Relaxed structures: Nb3WMn8

One point defect at a time was put into Nb3WMn8: Mn vacancy (site 3 of 4); Mn-on-Nb antisite (next to 12 Mn, 3 Nb and 1 W). The perfect cell has 36 atoms. Its lattice was held, and the atoms relaxed.

Nb3WMn8 (P3m1), relaxed in r2SCAN:
{"group": "P3m1", "cell": {"a": 4.758, "c": 7.779}, "sites": [["Mn", "1c", "2/3", "1/3", 0.4415], ["Mn", "1c", "2/3", "1/3", 0.9411], ["Mn", "3d", 0.0111, 0.5055, 0.1877], ["Mn", "3d", 0.3235, 0.1617, 0.6926], ["Nb", "1a", 0, 0, 0.0003], ["Nb", "1a", 0, 0, 0.3781], ["Nb", "1b", "1/3", "2/3", 0.5032], ["W", "1b", "1/3", "2/3", 0.8759]]}

Nb3WMn8 (P3m1), relaxed in PBEsol:
{"group": "P3m1", "cell": {"a": 4.731, "c": 7.755}, "sites": [["Mn", "1b", "1/3", "2/3", 0.0591], ["Mn", "1b", "1/3", "2/3", 0.5589], ["Mn", "3d", 0.162, 0.324, 0.3076], ["Mn", "3d", 0.5052, 0.0103, 0.812], ["Nb", "1a", 0, 0, 0.6224], ["Nb", "1a", 0, 0, 0.9993], ["Nb", "1c", "2/3", "1/3", 0.4963], ["W", "1c", "2/3", "1/3", 0.1241]]}

Nb3WMn8 (P3m1), relaxed in r2SCAN+rVV10:
{"group": "P3m1", "cell": {"a": 4.747, "c": 7.761}, "sites": [["Mn", "1b", "1/3", "2/3", 0.0589], ["Mn", "1b", "1/3", "2/3", 0.5585], ["Mn", "3d", 0.1618, 0.3236, 0.3074], ["Mn", "3d", 0.5055, 0.0109, 0.8123], ["Nb", "1a", 0, 0, 0.6219], ["Nb", "1a", 0, 0, 0.9996], ["Nb", "1c", "2/3", "1/3", 0.4969], ["W", "1c", "2/3", "1/3", 0.1241]]}

A neutral Mn vacancy (site 3 of 4) in Nb3WMn8 (P3m1), 36-atom cell, relaxed in r2SCAN:
35
Lattice="0 0 7.779 0 8.2411 0 -7.137 -4.1206 0" pbc="T T T"
Nb -2.419 4.144 0.008
Mn -7.127 -0.131 1.446
Mn -1.071 2.117 1.446
Mn -3.608 -2.038 1.479
Mn -2.374 -0.071 1.453
Mn -5.884 2.092 1.453
Mn -3.578 2.06 1.456
Mn -4.797 4.143 1.479
Mn -1.194 6.189 1.456
Nb -7.125 -4.094 2.936
Nb -4.775 -0.023 2.936
Nb -2.38 4.121 2.936
Mn -4.77 -2.74 3.39
Mn -2.415 1.355 3.412
Mn -0.002 5.535 3.412
Nb -2.375 -1.372 3.925
Nb -4.758 2.743 3.925
Nb -0.006 2.751 3.894
Mn -5.976 -3.438 5.391
Mn -4.769 -1.347 5.391
Mn -5.875 0.627 5.386
Mn -3.556 0.695 5.38
Mn -1.102 0.653 5.386
Mn -2.356 2.803 5.381
Mn -3.544 4.793 5.417
Mn -1.227 4.759 5.381
Mn -0.001 6.852 5.38
W -2.362 -1.35 6.809
W -4.77 2.721 6.809
W -0.034 2.766 6.839
Mn -2.412 1.37 7.333
Mn -0.013 5.524 7.333
Mn -4.803 -2.721 7.392
Nb -7.111 -4.082 7.777
Nb -4.778 -0.041 7.777

A neutral Mn vacancy (site 3 of 4) in Nb3WMn8 (P3m1), 36-atom cell, relaxed in PBEsol:
35
Lattice="0 0 7.7553 0 8.1943 0 -7.0965 -4.0972 0" pbc="T T T"
Nb -7.076 -4.078 0.003
Nb -4.737 -0.027 0.003
Nb -2.396 4.115 0.008
Mn -7.074 -0.13 1.444
Mn -1.059 2.094 1.444
Mn -3.58 -2.026 1.472
Mn -2.367 -0.037 1.455
Mn -5.882 2.069 1.455
Mn -3.559 2.078 1.455
Mn -4.767 4.113 1.472
Mn -1.213 6.14 1.455
Nb -4.728 -0.016 2.924
Nb -7.081 4.103 2.924
Nb -2.372 4.101 2.933
Mn -4.74 -2.726 3.378
Mn -7.092 1.382 3.403
Mn -2.377 1.354 3.403
Nb -4.728 2.721 3.917
Nb -0.001 2.732 3.884
Nb -2.355 6.831 3.917
Mn -5.948 -3.421 5.372
Mn -4.742 -1.333 5.372
Mn -5.86 0.645 5.366
Mn -3.556 0.685 5.367
Mn -1.123 0.655 5.366
Mn -2.344 2.786 5.364
Mn -1.219 4.734 5.364
Mn -3.545 4.778 5.396
Mn -0.006 6.835 5.367
W -2.347 -1.35 6.793
W -4.735 2.708 6.793
W -0.024 2.745 6.805
Mn -2.377 1.363 7.303
Mn -0.004 5.474 7.303
Mn -4.77 -2.709 7.36

A neutral Mn vacancy (site 3 of 4) in Nb3WMn8 (P3m1), 36-atom cell, relaxed in r2SCAN+rVV10:
35
Lattice="0 0 7.7611 0 8.2216 0 -7.1201 -4.1108 0" pbc="T T T"
Nb -2.412 4.133 0.009
Mn -7.106 -0.131 1.444
Mn -1.066 2.108 1.444
Mn -3.6 -2.033 1.474
Mn -2.369 -0.069 1.451
Mn -5.871 2.086 1.451
Mn -3.569 2.057 1.453
Mn -4.786 4.134 1.474
Mn -1.192 6.173 1.453
Nb -7.108 -4.086 2.929
Nb -4.762 -0.023 2.929
Nb -2.375 4.112 2.93
Mn -4.76 -2.733 3.382
Mn -2.407 1.353 3.404
Mn -0.002 5.519 3.404
Nb -4.746 2.736 3.916
Nb -0.005 2.744 3.885
Nb -2.369 6.853 3.916
Mn -5.962 -3.43 5.378
Mn -4.757 -1.343 5.378
Mn -5.865 0.629 5.373
Mn -3.55 0.692 5.368
Mn -1.104 0.654 5.373
Mn -2.351 2.796 5.369
Mn -1.224 4.749 5.369
Mn -3.539 4.784 5.404
Mn -0.001 6.839 5.368
W -2.357 -1.349 6.794
W -4.757 2.716 6.794
W -0.032 2.759 6.822
Mn -2.404 1.367 7.316
Mn -0.012 5.509 7.316
Mn -4.794 -2.714 7.373
Nb -7.095 -4.075 7.76
Nb -4.765 -0.039 7.76

A neutral Mn-on-Nb antisite (next to 12 Mn, 3 Nb and 1 W) in Nb3WMn8 (P3m1), 36-atom cell, spin-polarized, relaxed in r2SCAN (doubtful):
{"group": "P31m", "cell": {"a": 8.241, "c": 7.779}, "sites": [["Mn", "1a", 0, 0, 0.4949], ["Mn", "3c", 0, 0.1599, 0.8113], ["Mn", "3c", 0, 0.331, 0.5609], ["Mn", "3c", 0, 0.3328, 0.0585], ["Mn", "3c", 0, 0.5021, 0.3092], ["Mn", "6d", 0.1585, 0.832, 0.3095], ["Mn", "6d", 0.1715, 0.505, 0.8099], ["Nb", "2b", "1/3", "2/3", 0.4922], ["Nb", "3c", 0, 0.6652, 0.0018], ["Nb", "3c", 0, 0.6712, 0.6191], ["W", "1a", 0, 0, 0.13], ["W", "2b", "1/3", "2/3", 0.1244]]}

A neutral Mn-on-Nb antisite (next to 12 Mn, 3 Nb and 1 W) in Nb3WMn8 (P3m1), 36-atom cell, spin-polarized, relaxed in PBEsol:
{"group": "P31m", "cell": {"a": 8.194, "c": 7.755}, "sites": [["Mn", "1a", 0, 0, 0.4903], ["Mn", "3c", 0, 0.4955, 0.3083], ["Mn", "3c", 0, 0.6648, 0.0593], ["Mn", "3c", 0, 0.6691, 0.5592], ["Mn", "3c", 0, 0.8394, 0.8106], ["Mn", "6d", 0.1603, 0.3301, 0.3089], ["Mn", "6d", 0.1714, 0.6644, 0.8116], ["Nb", "2b", "1/3", "2/3", 0.4964], ["Nb", "3c", 0, 0.3236, 0.6198], ["Nb", "3c", 0, 0.3307, 0.9985], ["W", "1a", 0, 0, 0.1352], ["W", "2b", "1/3", "2/3", 0.1245]]}

A neutral Mn-on-Nb antisite (next to 12 Mn, 3 Nb and 1 W) in Nb3WMn8 (P3m1), 36-atom cell, spin-polarized, relaxed in r2SCAN+rVV10 (doubtful):
{"group": "P31m", "cell": {"a": 8.222, "c": 7.761}, "sites": [["Mn", "1a", 0, 0, 0.4947], ["Mn", "3c", 0, 0.4977, 0.3092], ["Mn", "3c", 0, 0.6673, 0.0585], ["Mn", "3c", 0, 0.669, 0.561], ["Mn", "3c", 0, 0.8401, 0.8111], ["Mn", "6d", 0.1586, 0.3266, 0.3096], ["Mn", "6d", 0.1715, 0.6665, 0.81], ["Nb", "2b", "1/3", "2/3", 0.4924], ["Nb", "3c", 0, 0.3286, 0.6191], ["Nb", "3c", 0, 0.3345, 0.0016], ["W", "1a", 0, 0, 0.13], ["W", "2b", "1/3", "2/3", 0.1242]]}
